Relaxed structures: SeO2Cl2

Hydrostatic pressure was applied to SeO2Cl2. The atoms and the lattice relaxed at each pressure.

SeO2Cl2 (Fdd2), relaxed in HSE06+D3 (VASP) (doubtful: it relaxed to a cell whose proportions differ from the given one's by over 8%):
{"group": "Fdd2", "cell": {"a": 10.838, "b": 15.515, "c": 5.824}, "sites": [["Cl", "16b", 0.1159, 0.2008, 0.486], ["O", "16b", 0.0599, 0.079, 0.8685], ["Se", "8a", 0, 0, 0.003]]}

SeO2Cl2 (Fdd2), relaxed in BLYP+D3(BJ) (SIESTA) (doubtful: it relaxed to a cell whose proportions differ from the given one's by over 8%):
{"group": "Fdd2", "cell": {"a": 9.981, "b": 13.745, "c": 6.304}, "sites": [["Cl", "16b", 0.0841, 0.1951, 0.4802], ["O", "16b", 0.0641, 0.0956, 0.8735], ["Se", "8a", 0, 0, 0.0045]]}

SeO2Cl2 (Fdd2), at 2 GPa, relaxed in r2SCAN+D3(BJ) (VASP):
{"group": "Fdd2", "cell": {"a": 9.76, "b": 13.518, "c": 6.011}, "sites": [["Cl", "16b", 0.0949, 0.1982, 0.4783], ["O", "16b", 0.0615, 0.0936, 0.8751], ["Se", "8a", 0, 0, 0.0052]]}

SeO2Cl2 (Fdd2), at 2 GPa, relaxed in rev-vdW-DF2 (VASP):
{"group": "Fdd2", "cell": {"a": 9.792, "b": 13.377, "c": 6.089}, "sites": [["Cl", "16b", 0.0925, 0.1962, 0.4786], ["O", "16b", 0.0633, 0.0954, 0.8748], ["Se", "8a", 0, 0, 0.0052]]}

SeO2Cl2 (Fdd2), at 2 GPa, relaxed in HSE06+D3 (VASP):
{"group": "Fdd2", "cell": {"a": 10.082, "b": 14.083, "c": 5.875}, "sites": [["Cl", "16b", 0.1035, 0.3003, 0.0174], ["O", "16b", 0.0602, 0.4115, 0.6288], ["Se", "8a", 0, 0, 0.9956]]}

SeO2Cl2 (Fdd2), at 2 GPa, relaxed in BLYP+D3(BJ) (SIESTA) (doubtful: it relaxed to a cell whose proportions differ from the given one's by over 8%):
{"group": "Fdd2", "cell": {"a": 9.764, "b": 12.908, "c": 6.263}, "sites": [["Cl", "16b", 0.0799, 0.309, 0.0211], ["O", "16b", 0.0674, 0.399, 0.6262], ["Se", "8a", 0, 0, 0.9935]]}

SeO2Cl2 (Fdd2), at 4 GPa, relaxed in r2SCAN+D3(BJ) (VASP):
{"group": "Fdd2", "cell": {"a": 9.567, "b": 12.886, "c": 6.001}, "sites": [["Cl", "16b", 0.0922, 0.3048, 0.0231], ["O", "16b", 0.0642, 0.4023, 0.624], ["Se", "8a", 0, 0, 0.994]]}

SeO2Cl2 (Fdd2), at 4 GPa, relaxed in rev-vdW-DF2 (VASP):
{"group": "Fdd2", "cell": {"a": 9.614, "b": 12.676, "c": 6.082}, "sites": [["Cl", "16b", 0.0901, 0.1925, 0.4771], ["O", "16b", 0.0666, 0.1, 0.8759], ["Se", "8a", 0, 0, 0.006]]}

SeO2Cl2 (Fdd2), at 4 GPa, relaxed in HSE06+D3 (VASP):
{"group": "Fdd2", "cell": {"a": 9.769, "b": 13.258, "c": 5.922}, "sites": [["Cl", "16b", 0.099, 0.1966, 0.4797], ["O", "16b", 0.0627, 0.0938, 0.8736], ["Se", "8a", 0, 0, 0.0055]]}

SeO2Cl2 (Fdd2), at 4 GPa, relaxed in BLYP+D3(BJ) (SIESTA) (doubtful: it relaxed to a cell whose proportions differ from the given one's by over 8%):
{"group": "Fdd2", "cell": {"a": 9.656, "b": 12.286, "c": 6.253}, "sites": [["Cl", "16b", 0.0782, 0.3133, 0.0229], ["O", "16b", 0.0709, 0.395, 0.6251], ["Se", "8a", 0, 0, 0.9922]]}

SeO2Cl2 (Fdd2), at 8 GPa, relaxed in r2SCAN+D3(BJ) (VASP):
{"group": "Fdd2", "cell": {"a": 9.408, "b": 11.835, "c": 6.027}, "sites": [["Cl", "16b", 0.0917, 0.1876, 0.4737], ["O", "16b", 0.0709, 0.1045, 0.8789], ["Se", "8a", 0, 0, 0.0068]]}

SeO2Cl2 (Fdd2), at 8 GPa, relaxed in rev-vdW-DF2 (VASP):
{"group": "Fdd2", "cell": {"a": 9.488, "b": 11.55, "c": 6.108}, "sites": [["Cl", "16b", 0.0902, 0.3165, 0.0262], ["O", "16b", 0.0743, 0.3927, 0.6211], ["Se", "8a", 0, 0, 0.9932]]}

SeO2Cl2 (Fdd2), at 8 GPa, relaxed in HSE06+D3 (VASP):
{"group": "Fdd2", "cell": {"a": 9.505, "b": 12.024, "c": 5.995}, "sites": [["Cl", "16b", 0.0967, 0.3111, 0.0249], ["O", "16b", 0.0694, 0.3982, 0.6224], ["Se", "8a", 0, 0, 0.9934]]}

SeO2Cl2 (Fdd2), at 8 GPa, relaxed in BLYP+D3(BJ) (SIESTA) (doubtful: it relaxed to a cell whose proportions differ from the given one's by over 8%):
{"group": "Fdd2", "cell": {"a": 9.584, "b": 11.216, "c": 6.278}, "sites": [["Cl", "16b", 0.078, 0.3238, 0.0269], ["O", "16b", 0.0787, 0.388, 0.6217], ["Se", "8a", 0, 0, 0.9909]]}
